Crystal record: Zn2SnAs3 (Cm)

Zn2SnAs3 was modelled from Zn2SnAs3 (Cc) by rearranging the Zn and Sn atoms into a pattern of space group Imm2.

How was it computed?
r2SCAN: meta-GGA DFT (VASP), gave the structure
PBEsol: plane-wave DFT (VASP), relaxed for itself
MACE-MPA-0: machine-learned potential, relaxed for itself

Computing times, on virtual CPUs of a shared Intel Xeon server
Method | k-points | One run
r2SCAN (VASP) | 7×7×11 | not given
r2SCAN (GPAW) | 7×7×11 | 19 min on 8 CPUs
PBEsol (VASP) | 7×7×11 | not given
rSCAN (VASP) | 7×7×11 | not given
MVS (VASP) | 7×7×11 | not given
HSE06 (VASP) | 6×6×10 | not given
MACE-MPA-0 | n/a | under 1 s on 1 CPU
One run is the wall time to compute the 6-atom cell from scratch, at fixed geometry with those k-points, plus any analysis of its bands, orbitals and charges, which differs between methods. HSE06 (VASP) takes its exact exchange from every second k-point along each axis.

To within 0.02 Å, the relaxed crystal has the higher symmetry Imm2. In a test of crystals so near a higher symmetry, about one in twenty had stopped over 1 meV per atom short of its minimum. The density of states is a broadened average over interpolated bands, and can be 20% or more from the value at the Fermi level itself.

Where are the atoms?
The crystal is monoclinic (Cm). Its primitive cell in POSCAR format:
Zn2SnAs3
1.0
-1.1761 -6.1553 3.3195
-1.1632 6.1479 3.3378
-2.3623 0.0074 -3.3383
Zn Sn As
2 1 3
Direct
0.927 0.084 0.0054
0.5873 0.4238 0.0054
0.2418 0.7386 0.9899
0.1657 0.3099 0.7372
0.8132 0.6624 0.7372
0.5284 0.0251 0.7759

What is known of its stability?
At 0 K, MACE-MPA-0 finds no imaginary vibration in a supercell of 12 atoms.

What does the calculation predict?
Property | r2SCAN | PBEsol | MACE-MPA-0
Formation energy (eV/atom) | −0.188 | −0.076 | −0.152
Volume per atom (Å³) | 24.13 | 23.87 | 25.45
Bulk modulus (GPa) | n/a | n/a | 53
Density of states at E_F (states/eV per atom) | 0.40 | 0.40 | n/a

It has no band gap in r2SCAN, and the states at the Fermi level are mainly As p. It has none in HSE06 either.